Relaxed structures: Eu2H3Cl

In Eu2H3Cl, every Cl atom was replaced by F or I. Each began in the structure of Eu2H3Cl, and the atoms and the lattice relaxed within its symmetry.

Eu2H3Cl (P-3m1), spin-polarized, relaxed in r2SCAN (VASP):
{"group": "P-3m1", "cell": {"a": 4.009, "c": 6.731}, "sites": [["Cl", "1b", 0, 0, 0.5], ["Eu", "2d", "1/3", "2/3", 0.2007], ["H", "1a", 0, 0, 0], ["H", "2d", "1/3", "2/3", 0.8455]]}

Eu2H3Cl (P-3m1), spin-polarized, relaxed in HSE06 (our DFT code):
{"group": "P-3m1", "cell": {"a": 4.07, "c": 6.866}, "sites": [["Cl", "1b", 0, 0, 0.5], ["Eu", "2d", "1/3", "2/3", 0.1999], ["H", "1a", 0, 0, 0], ["H", "2d", "1/3", "2/3", 0.8463]]}

Eu2H3F (P-3m1), spin-polarized, unstable to distortion according to a learned potential, relaxed in r2SCAN (VASP):
{"group": "P-3m1", "cell": {"a": 3.935, "c": 5.685}, "sites": [["Eu", "2d", "1/3", "2/3", 0.2404], ["F", "1b", 0, 0, 0.5], ["H", "1a", 0, 0, 0], ["H", "2d", "1/3", "2/3", 0.8]]}

Eu2H3F (P-3m1), spin-polarized, unstable to distortion according to a learned potential, relaxed in HSE06 (our DFT code):
{"group": "P-3m1", "cell": {"a": 3.982, "c": 5.896}, "sites": [["Eu", "2d", "1/3", "2/3", 0.236], ["F", "1b", 0, 0, 0.5], ["H", "1a", 0, 0, 0], ["H", "2d", "1/3", "2/3", 0.8084]]}

Eu2H3I (P-3m1), spin-polarized, relaxed in r2SCAN (VASP):
{"group": "P-3m1", "cell": {"a": 4.119, "c": 7.483}, "sites": [["Eu", "2d", "1/3", "2/3", 0.1775], ["H", "1a", 0, 0, 0], ["H", "2d", "1/3", "2/3", 0.8593], ["I", "1b", 0, 0, 0.5]]}

Eu2H3I (P-3m1), spin-polarized, relaxed in HSE06 (our DFT code):
{"group": "P-3m1", "cell": {"a": 4.175, "c": 7.576}, "sites": [["Eu", "2d", "1/3", "2/3", 0.1786], ["H", "1a", 0, 0, 0], ["H", "2d", "1/3", "2/3", 0.8591], ["I", "1b", 0, 0, 0.5]]}
